Relaxed structures: Ag5Pb2O6

The amount of As in Ag5Pb2O6 was varied, by putting it in place of one Pb atom in cells of 39 and 26 atoms. In each cell the atoms and the lattice relaxed.

Ag5Pb2O6 (P-31m), relaxed in r2SCAN+D3(BJ) (VASP):
{"group": "P-31m", "cell": {"a": 5.92, "c": 6.452}, "sites": [["Ag", "2e", 0, 0, 0.2231], ["Ag", "3f", 0, 0.5, 0], ["O", "6k", 0, 0.3771, 0.3079], ["Pb", "2d", "1/3", "2/3", 0.5]]}

As substituting for Pb in Ag5Pb2O6 (P-31m), 16.7% As, relaxed in PBE (VASP):
{"group": "R32", "cell": {"a": 10.39, "c": 19.396}, "sites": [["Ag", "9e", 0, 0.8318, 0.5], ["Ag", "18f", 0.0026, 0.3395, 0.0904], ["Ag", "18f", 0.0032, 0.8385, 0.8391], ["As", "3a", 0, 0, 0], ["O", "18f", 0.0771, 0.8702, 0.3976], ["O", "18f", 0.08, 0.9036, 0.0561], ["O", "18f", 0.0829, 0.8697, 0.7352], ["Pb", "6c", 0, 0, 0.3297], ["Pb", "9d", 0, 0.6753, 0]]}

As substituting for Pb in Ag5Pb2O6 (P-31m), 25% As, relaxed in PBE (VASP) (doubtful):
{"group": "P312", "cell": {"a": 6.059, "c": 12.554}, "sites": [["Ag", "2h", "1/3", "2/3", 0.1199], ["Ag", "2h", "1/3", "2/3", 0.3591], ["Ag", "6l", 0.3253, 0.1569, 0.241], ["As", "1a", 0, 0, 0], ["O", "6l", 0.2618, 0.004, 0.9141], ["O", "6l", 0.3379, 0.0436, 0.4003], ["Pb", "1b", 0, 0, 0.5], ["Pb", "1e", "2/3", "1/3", 0], ["Pb", "1f", "2/3", "1/3", 0.5]]}

As substituting for Pb in Ag5Pb2O6 (P-31m), 25% As, relaxed in r2SCAN+D3(BJ) (VASP):
{"group": "P312", "cell": {"a": 5.939, "c": 12.39}, "sites": [["Ag", "2h", "1/3", "2/3", 0.1199], ["Ag", "2h", "1/3", "2/3", 0.3554], ["Ag", "6l", 0.3275, 0.1567, 0.2404], ["As", "1a", 0, 0, 0], ["O", "6l", 0.2583, 0.0008, 0.9145], ["O", "6l", 0.3377, 0.0437, 0.4009], ["Pb", "1b", 0, 0, 0.5], ["Pb", "1e", "2/3", "1/3", 0], ["Pb", "1f", "2/3", "1/3", 0.5]]}
